Relaxed structures: ScBiO3

In ScBiO3, every Bi atom was replaced by Ga or Sb. Each began in the structure of ScBiO3, and the atoms and the lattice relaxed within its symmetry.

ScBiO3 (C2/m), relaxed in r2SCAN:
{"group": "C2/m", "cell": {"a": 11.039, "b": 3.972, "c": 6.573, "beta": 97.07}, "sites": [["Bi", "4i", 0.124, 0, 0.3504], ["O", "4i", 0.0525, 0.5, 0.1979], ["O", "4i", 0.1651, 0, 0.0093], ["O", "4i", 0.1833, 0.5, 0.6218], ["Sc", "4i", 0.1342, 0.5, 0.9185]]}

ScBiO3 (C2/m), relaxed in PBEsol:
{"group": "C2/m", "cell": {"a": 11.121, "b": 3.92, "c": 6.492, "beta": 96.29}, "sites": [["Bi", "4i", 0.1245, 0, 0.3582], ["O", "4i", 0.0484, 0.5, 0.1997], ["O", "4i", 0.1672, 0, 0.0145], ["O", "4i", 0.1823, 0.5, 0.618], ["Sc", "4i", 0.134, 0.5, 0.9206]]}

ScBiO3 (C2/m), relaxed in HSE06:
{"group": "C2/m", "cell": {"a": 11.029, "b": 3.97, "c": 6.582, "beta": 97.09}, "sites": [["Bi", "4i", 0.1247, 0, 0.3471], ["O", "4i", 0.0533, 0.5, 0.1969], ["O", "4i", 0.1653, 0, 0.0096], ["O", "4i", 0.1841, 0.5, 0.6239], ["Sc", "4i", 0.1341, 0.5, 0.9182]]}

ScGaO3 (C2/m), unstable to distortion according to a learned potential, relaxed in r2SCAN (doubtful):
{"group": "C2/m", "cell": {"a": 11.491, "b": 3.176, "c": 6.89, "beta": 104.25}, "sites": [["Ga", "4i", 0.1425, 0, 0.331], ["O", "4i", 0.0475, 0.5, 0.2631], ["O", "4i", 0.1602, 0, 0.032], ["O", "4i", 0.1924, 0.5, 0.608], ["Sc", "4i", 0.1344, 0.5, 0.8586]]}

ScGaO3 (C2/m), unstable to distortion according to a learned potential, relaxed in PBEsol:
{"group": "C2/m", "cell": {"a": 11.488, "b": 3.143, "c": 6.795, "beta": 103.89}, "sites": [["Ga", "4i", 0.142, 0, 0.3479], ["O", "4i", 0.0446, 0.5, 0.2621], ["O", "4i", 0.163, 0, 0.0384], ["O", "4i", 0.1901, 0.5, 0.6015], ["Sc", "4i", 0.1351, 0.5, 0.8634]]}

ScGaO3 (C2/m), unstable to distortion according to a learned potential, relaxed in HSE06:
{"group": "C2/m", "cell": {"a": 11.521, "b": 3.267, "c": 7.427, "beta": 106.43}, "sites": [["Ga", "4i", 0.1414, 0, 0.2712], ["O", "4i", 0.0551, 0.5, 0.254], ["O", "4i", 0.1529, 0, 0.0084], ["O", "4i", 0.1974, 0.5, 0.6394], ["Sc", "4i", 0.1316, 0.5, 0.8489]]}

ScSbO3 (C2/m), unstable to distortion according to a learned potential, relaxed in PBEsol:
{"group": "C2/m", "cell": {"a": 10.701, "b": 3.957, "c": 6.516, "beta": 98.09}, "sites": [["O", "4i", 0.0608, 0.5, 0.2003], ["O", "4i", 0.1606, 0, 0.0098], ["O", "4i", 0.1893, 0.5, 0.6232], ["Sb", "4i", 0.1234, 0, 0.3391], ["Sc", "4i", 0.1337, 0.5, 0.9125]]}

ScSbO3 (C2/m), unstable to distortion according to a learned potential, relaxed in HSE06:
{"group": "C2/m", "cell": {"a": 10.643, "b": 4.023, "c": 6.686, "beta": 98.8}, "sites": [["O", "4i", 0.0662, 0.5, 0.1942], ["O", "4i", 0.1582, 0, 0.0053], ["O", "4i", 0.1924, 0.5, 0.6355], ["Sb", "4i", 0.1232, 0, 0.3192], ["Sc", "4i", 0.1328, 0.5, 0.9099]]}
